Relaxed structures: YZn

In YZn, a fraction x of the Zn atoms was replaced by Hg. Every composition used one cell of 4 atoms with 2 of these sites, and the atoms and the lattice relaxed.

YZn (Pm-3m), relaxed in PBE (Quantum ESPRESSO):
{"group": "Pm-3m", "cell": {"a": 3.572}, "sites": [["Y", "1a", 0, 0, 0], ["Zn", "1b", 0.5, 0.5, 0.5]]}

YZn (Pm-3m), relaxed in revPBE (GPAW):
{"group": "Pm-3m", "cell": {"a": 3.603}, "sites": [["Y", "1a", 0, 0, 0], ["Zn", "1b", 0.5, 0.5, 0.5]]}

Y2ZnHg (Fm-3m), relaxed in PBE (Quantum ESPRESSO):
{"group": "Fm-3m", "cell": {"a": 7.322}, "sites": [["Hg", "4b", 0, 0, 0.5], ["Y", "8c", 0.25, 0.25, 0.25], ["Zn", "4a", 0, 0, 0]]}

Y2ZnHg (Fm-3m), relaxed in revPBE (GPAW):
{"group": "Fm-3m", "cell": {"a": 7.378}, "sites": [["Hg", "4b", 0, 0, 0.5], ["Y", "8c", 0.25, 0.25, 0.25], ["Zn", "4a", 0, 0, 0]]}

YHg (Pm-3m), relaxed in PBE (Quantum ESPRESSO):
{"group": "Pm-3m", "cell": {"a": 3.726}, "sites": [["Hg", "1b", 0.5, 0.5, 0.5], ["Y", "1a", 0, 0, 0]]}
